Crystal record: Cs2MgBr4 (I4/mmm)

The starting structure is a calculated one, made by putting other elements into a structure from the Materials Project or the Crystallography Open Database and relaxing it with the learned potential PET-OMat.

Structure relaxed by r2SCAN in our DFT code. Also run on that structure: G0W0@HSE06 (VASP). Relaxed separately: PBEsol (our DFT code) and the machine-learned potential PET-OMAD-S.

Computing times, on virtual CPUs of a shared AMD EPYC server
Method | k-points | One run
r2SCAN (our DFT code) | 5×5×5 | 29 s on 1 CPU
PBEsol (our DFT code) | 5×5×5 | 18 s on 1 CPU
r2SCAN+D3(BJ)-ATM (our DFT code) | 5×5×5 | 18 s on 1 CPU
HISS (our DFT code) | 3×3×3 | 35 s on 1 CPU
HSE06 (VASP) | 3×3×3 | not given
G0W0@HSE06 (VASP) | 2×2×2 | not given
evGW0@r2SCAN (VASP) | 2×2×2 | not given
G0W0+BSE (VASP) | 4×4×4 | not given
PET-OMAD-S | n/a | under 1 s on 1 CPU
One run is the wall time to compute the 7-atom cell from scratch, at fixed geometry with those k-points, plus any analysis of its bands, orbitals and charges, which differs between methods. The time of a method with +BSE in its name includes its semilocal bands and screening, but not the run whose gap it borrows.

The G0W0@HSE06 gap is rough, as its basis and k-mesh aren't fully converged. The formation energy's elemental references include the Br2 molecule.

{"space_group": "I4/mmm (No. 139)", "abc_angstrom": [5.41, 5.41, 17.742], "angles": [90, 90, 90], "sites": [["Mg", "2a", 0, 0, 0], ["Br", "4c", 0, 0.5, 0], ["Br", "4e", 0, 0, 0.1508], ["Cs", "4e", 0, 0, 0.3571]]}

Mg has 6 Br at 2.67 to 2.70 Å.

Property | r2SCAN | G0W0@HSE06 | PBEsol | PET-OMAD-S
Band gap (eV) | 4.49 | 6.52 | 3.79 | n/a
Formation energy (eV/atom) | −2.037 | n/a | −1.832 | −1.818
Volume per atom (Å³) | 37.09 | n/a | 35.74 | 35.62
Mean static permittivity | 7.1 | n/a | 7.7 | n/a
Bulk modulus (GPa) | n/a | n/a | 17 | 17
Harmonic-mean electron mass (m_e) | 0.378 | n/a | 0.355 | n/a

In r2SCAN the gap is indirect; the valence edge is mainly Br p. The self-consistent evGW0@r2SCAN in the program VASP gives a band gap of 6.61 eV. Excitons were added by the Bethe-Salpeter equation (G0W0+BSE, in VASP), on PBEsol bands moved rigidly to the gap of G0W0@HSE06. In tests, such excitons' binding energies lay up to 35% above those of published calculations. The ions are held still. In a polar crystal their screening weakens the real binding, at times severalfold if it is well under 1 eV. The equation's k-mesh and limited bands can put its refractive index 5% off, or 10% near the absorption edge. Too narrow a borrowed gap puts the excitons too low by as much, and an index too high. In G0W0+BSE, the lowest direct exciton's binding energy is 0.78 eV, the lowest bright exciton's energy is 5.97 eV and the mean refractive index at 589 nm is 1.77. The binding energy counts from the smallest direct gap, and that exciton is bright.

At 0 K, r2SCAN finds no imaginary vibration at the zone centre.